Relaxed structures: Sc3GaAl2N6

In Sc3GaAl2N6, one Al atom in 4 (site 1 of 2) was replaced by In or Hg. All runs used one cell of 24 atoms, in which the atoms and the lattice relaxed.

Sc3GaAl2N6 (P1), relaxed in PBEsol (Quantum ESPRESSO):
24
Lattice="-0.003 -3.3349 4.929 0.0032 -3.3349 -4.929 8.8914 1.6672 -0.0047" pbc="T T T"
Al 7.798 -3.335 -2.436
Al 5.068 -1.668 -2.43
Sc 1.993 -3.335 -2.35
N 0.8 -5.002 -2.029
N 4.124 -3.335 -2.023
N 0.799 -1.667 -2.029
N 6.924 -1.668 -1.928
Ga 6.909 -5.003 0.02
Ga 6.909 -1.668 0.02
Sc 0.858 -5.002 0.113
Sc 4.05 -3.336 0.126
Sc 0.858 -1.667 0.113
Sc 4.05 -0.001 0.126
N 1.992 -3.334 0.452
N 1.992 0 0.452
N 5.091 -5.003 0.611
N 7.751 -3.335 0.607
N 5.091 -1.668 0.611
N 7.75 0 0.607
Al 7.795 -3.335 2.493
Al 5.065 -1.668 2.498
Sc 1.99 -3.335 2.579
N 4.121 -3.335 2.906
N 6.921 -1.668 3.001

In substituting for Al (site 1 of 2) in Sc3GaAl2N6 (P1), 1 in 4, relaxed in PBEsol (Quantum ESPRESSO):
24
Lattice="-0.0031 -3.3626 5.0723 0.0062 -3.3651 -5.074 8.8889 1.6777 -0.0071" pbc="T T T"
In 7.813 -3.367 -2.473
Al 5.022 -1.666 -2.519
Sc 2.037 -3.362 -2.448
N 0.806 -1.682 -2.137
N 4.15 -3.364 -2.044
N 1.006 -5.042 -1.945
N 6.828 -1.554 -1.936
Ga 6.874 -5.063 0.007
Sc 0.902 -1.676 0.001
Ga 6.874 -1.673 0.008
Sc 0.906 -5.048 0.149
Sc 4.059 -3.366 0.096
Sc 4.046 -0.007 0.096
N 2.006 -3.339 0.486
N 2.005 -0.02 0.519
N 7.795 -0.003 0.478
N 7.737 -3.368 0.607
N 5.064 -5.054 0.664
N 5.066 -1.682 0.669
Al 7.775 -3.367 2.535
Sc 2.011 -3.36 2.598
Al 5.013 -1.707 2.558
N 4.088 -3.375 3.019
N 6.822 -1.818 3.137

Hg substituting for Al (site 1 of 2) in Sc3GaAl2N6 (P1), 1 in 4, spin-polarized, relaxed in PBEsol (Quantum ESPRESSO):
24
Lattice="-0.0021 -3.4632 4.6904 0.0053 -3.4631 -4.6902 9.1724 1.7273 -0.005" pbc="T T T"
Al 5.182 -1.709 -2.276
Hg 8.063 -3.473 -2.103
Sc 2.113 -3.402 -2.13
N 1.163 -5.179 -2.017
N 4.285 -3.455 -1.986
N 0.811 -1.728 -1.997
N 7.017 -1.516 -1.863
Ga 7.074 -5.225 0.071
Ga 7.064 -1.717 0.076
Sc 0.94 -5.187 0.156
Sc 4.182 -3.469 0.185
Sc 4.181 -0.009 0.197
N 2.07 -3.458 0.324
Sc 0.933 -1.722 0.266
N 2.072 0.016 0.338
N 7.993 -3.47 0.446
N 7.996 -0.008 0.376
N 5.218 -5.199 0.504
N 5.212 -1.743 0.526
Al 8.062 -3.47 2.394
Al 5.163 -1.771 2.432
Sc 2.089 -3.505 2.554
N 4.215 -3.488 2.705
N 7.008 -1.965 2.825
